Relaxed structures: TiPtGe

In TiPtGe, one Ti atom in 8 was replaced by Gd or Er. All runs used one cell of 24 atoms, in which the atoms and the lattice relaxed.

TiPtGe (F-43m), relaxed in PBEsol+U (VASP):
{"group": "F-43m", "cell": {"a": 5.924}, "sites": [["Ge", "4b", 0, 0, 0.5], ["Pt", "4d", 0.25, 0.25, 0.75], ["Ti", "4a", 0, 0, 0]]}

Gd substituting for Ti in TiPtGe (F-43m), 1 in 8, spin-polarized, relaxed in PBEsol (our DFT code):
{"group": "F-43m", "cell": {"a": 11.963}, "sites": [["Gd", "4a", 0, 0, 0], ["Ge", "4c", 0.25, 0.25, 0.25], ["Ge", "4d", 0.25, 0.25, 0.75], ["Ge", "24f", 0, 0, 0.2545], ["Pt", "16e", 0.1252, 0.1252, 0.6252], ["Pt", "16e", 0.1308, 0.1308, 0.1308], ["Ti", "4b", 0, 0, 0.5], ["Ti", "24g", 0.001, 0.25, 0.75]]}

Gd substituting for Ti in TiPtGe (F-43m), 1 in 8, spin-polarized, relaxed in PBEsol+U (VASP):
{"group": "F-43m", "cell": {"a": 11.975}, "sites": [["Gd", "4a", 0, 0, 0], ["Ge", "4c", 0.25, 0.25, 0.25], ["Ge", "4d", 0.25, 0.25, 0.75], ["Ge", "24f", 0, 0, 0.2546], ["Pt", "16e", 0.1252, 0.1252, 0.6252], ["Pt", "16e", 0.1309, 0.1309, 0.1309], ["Ti", "4b", 0, 0, 0.5], ["Ti", "24g", 0.001, 0.25, 0.75]]}

Gd substituting for Ti in TiPtGe (F-43m), 1 in 8, spin-polarized, relaxed in r2SCAN (our DFT code):
{"group": "F-43m", "cell": {"a": 12.025}, "sites": [["Gd", "4a", 0, 0, 0], ["Ge", "4c", 0.25, 0.25, 0.25], ["Ge", "4d", 0.25, 0.25, 0.75], ["Ge", "24f", 0, 0, 0.2548], ["Pt", "16e", 0.1252, 0.1252, 0.6252], ["Pt", "16e", 0.1311, 0.1311, 0.1311], ["Ti", "4b", 0, 0, 0.5], ["Ti", "24g", 0.0009, 0.25, 0.75]]}
